Relaxed structures: KNaTl2Br4

In KNaTl2Br4, every Br atom was replaced by Cl or I. Each began in the structure of KNaTl2Br4, and the atoms and the lattice relaxed within its symmetry.

KNaTl2Br4 (P2/m), relaxed in mBEEF (VASP):
{"group": "P2/m", "cell": {"a": 7.977, "b": 4.652, "c": 8.098, "beta": 109.31}, "sites": [["Br", "2m", 0.2705, 0, 0.7754], ["Br", "2n", 0.2596, 0.5, 0.2296], ["K", "1a", 0, 0, 0], ["Na", "1e", 0.5, 0.5, 0], ["Tl", "1f", 0, 0.5, 0.5], ["Tl", "1g", 0.5, 0, 0.5]]}

KNaTl2Cl4 (P2/m), relaxed in PBEsol (our DFT code):
{"group": "P2/m", "cell": {"a": 7.471, "b": 4.314, "c": 7.623, "beta": 109.0}, "sites": [["Cl", "2m", 0.2689, 0, 0.7744], ["Cl", "2n", 0.2569, 0.5, 0.2314], ["K", "1a", 0, 0, 0], ["Na", "1e", 0.5, 0.5, 0], ["Tl", "1f", 0, 0.5, 0.5], ["Tl", "1g", 0.5, 0, 0.5]]}

KNaTl2Cl4 (P2/m), relaxed in mBEEF (VASP):
{"group": "P2/m", "cell": {"a": 7.617, "b": 4.403, "c": 7.753, "beta": 109.03}, "sites": [["Cl", "2m", 0.2725, 0, 0.7792], ["Cl", "2n", 0.2598, 0.5, 0.2257], ["K", "1a", 0, 0, 0], ["Na", "1e", 0.5, 0.5, 0], ["Tl", "1f", 0, 0.5, 0.5], ["Tl", "1g", 0.5, 0, 0.5]]}

KNaTl2I4 (P2/m), relaxed in PBEsol (our DFT code):
{"group": "P2/m", "cell": {"a": 8.328, "b": 4.8, "c": 8.396, "beta": 109.19}, "sites": [["I", "2m", 0.2647, 0, 0.7638], ["I", "2n", 0.2586, 0.5, 0.2428], ["K", "1a", 0, 0, 0], ["Na", "1e", 0.5, 0.5, 0], ["Tl", "1f", 0, 0.5, 0.5], ["Tl", "1g", 0.5, 0, 0.5]]}

KNaTl2I4 (P2/m), relaxed in mBEEF (VASP):
{"group": "P2/m", "cell": {"a": 8.587, "b": 4.926, "c": 8.647, "beta": 109.03}, "sites": [["I", "2m", 0.2683, 0, 0.7701], ["I", "2n", 0.2593, 0.5, 0.2365], ["K", "1a", 0, 0, 0], ["Na", "1e", 0.5, 0.5, 0], ["Tl", "1f", 0, 0.5, 0.5], ["Tl", "1g", 0.5, 0, 0.5]]}

KNaTl2Cl4 (P2/m), held on the lattice of KNaTl2Br4, relaxed in r2SCAN (our DFT code):
{"group": "P2/m", "cell": {"a": 7.898, "b": 4.554, "c": 8.073, "beta": 108.91}, "sites": [["Cl", "2m", 0.2662, 0, 0.771], ["Cl", "2n", 0.257, 0.5, 0.2331], ["K", "1a", 0, 0, 0], ["Na", "1e", 0.5, 0.5, 0], ["Tl", "1f", 0, 0.5, 0.5], ["Tl", "1g", 0.5, 0, 0.5]]}

KNaTl2Cl4 (P2/m), held on the lattice of KNaTl2Br4, relaxed in PBEsol (our DFT code):
{"group": "P2/m", "cell": {"a": 7.821, "b": 4.514, "c": 7.937, "beta": 109.1}, "sites": [["Cl", "2m", 0.2643, 0, 0.7675], ["Cl", "2n", 0.2567, 0.5, 0.2367], ["K", "1a", 0, 0, 0], ["Na", "1e", 0.5, 0.5, 0], ["Tl", "1f", 0, 0.5, 0.5], ["Tl", "1g", 0.5, 0, 0.5]]}

KNaTl2Cl4 (P2/m), held on the lattice of KNaTl2Br4, relaxed in mBEEF (VASP):
{"group": "P2/m", "cell": {"a": 7.978, "b": 4.653, "c": 8.098, "beta": 109.32}, "sites": [["Cl", "2m", 0.2622, 0, 0.7684], ["Cl", "2n", 0.2649, 0.5, 0.2221], ["K", "1a", 0, 0, 0], ["Na", "1e", 0.5, 0.5, 0], ["Tl", "1f", 0, 0.5, 0.5], ["Tl", "1g", 0.5, 0, 0.5]]}
